Crystal record: BaZrGe2 (Pmn21)

The starting structure is that of LaSi (Pnma), with Si replaced by Ge and La replaced by equal parts of Ba and Zr in one ordered arrangement.

How was it computed?
The geometry is from LDA (Quantum ESPRESSO, 40 Ry cutoff) under symmetry constraints. Values from the machine-learned potential MACE-MPA-0 follow a separate relaxation.

Computing times, on virtual CPUs of a shared server
Method | k-points | One run
LDA (Quantum ESPRESSO) | 10×4×7 | 2.2 min on 8 CPUs
MACE-MPA-0 | n/a | under 1 s on 1 CPU
One run is the wall time to compute the 8-atom cell from scratch, at fixed geometry with those k-points, plus any analysis of its bands, orbitals and charges, which differs between methods.

The density of states is a broadened average over interpolated bands, and can be 20% or more from the value at the Fermi level itself.

Where are the atoms?
The crystal is orthorhombic (Pmn21). Its primitive cell in JSON:
{"lattice_angstrom": [[3.8698, 0.0, 0.0], [0.0, 8.6434, 0.0], [0.0, 0.0, 5.4748]], "species": ["Ge", "Ge", "Ge", "Ge", "Zr", "Zr", "Ba", "Ba"], "fractional": [[0.0, 0.1736, 0.849], [0.5, 0.2414, 0.1453], [0.5, 0.8264, 0.349], [0.0, 0.7586, 0.6453], [0.0, 0.0535, 0.3836], [0.5, 0.9465, 0.8836], [0.5, 0.4329, 0.6222], [0.0, 0.5671, 0.1222]]}

What does the calculation predict?
Property | LDA | MACE-MPA-0
Formation energy (eV/atom) | −0.629 | −0.511
Volume per atom (Å³) | 22.89 | 24.80
Bulk modulus (GPa) | n/a | 60
Density of states at E_F (states/eV per atom) | 0.61 | n/a

It has no band gap in LDA, and the states at the Fermi level are mainly Zr d and Ba d.

What is known of its stability?
At 0 K, MACE-MPA-0 finds no imaginary vibration in a supercell of 32 atoms.